Relaxed structures: Cu2SeSO8

In Cu2SeSO8, every Cu atom was replaced by Mg or Cd. Each began in the structure of Cu2SeSO8, and the atoms and the lattice relaxed within its symmetry.

Cd2SeSO8 (Amm2), held on the lattice of Cu2SeSO8, relaxed in PBEsol (GPAW):
{"group": "Amm2", "cell": {"a": 6.492, "b": 5.385, "c": 7.892}, "sites": [["Cd", "4c", 0.2442, 0, 0.9937], ["O", "4c", 0.1913, 0, 0.7181], ["O", "4c", 0.2808, 0, 0.2752], ["O", "4d", 0, 0.2214, 0.5055], ["O", "4e", 0.5, 0.2409, 0.509], ["S", "2a", 0, 0, 0.6205], ["Se", "2b", 0.5, 0, 0.3765]]}
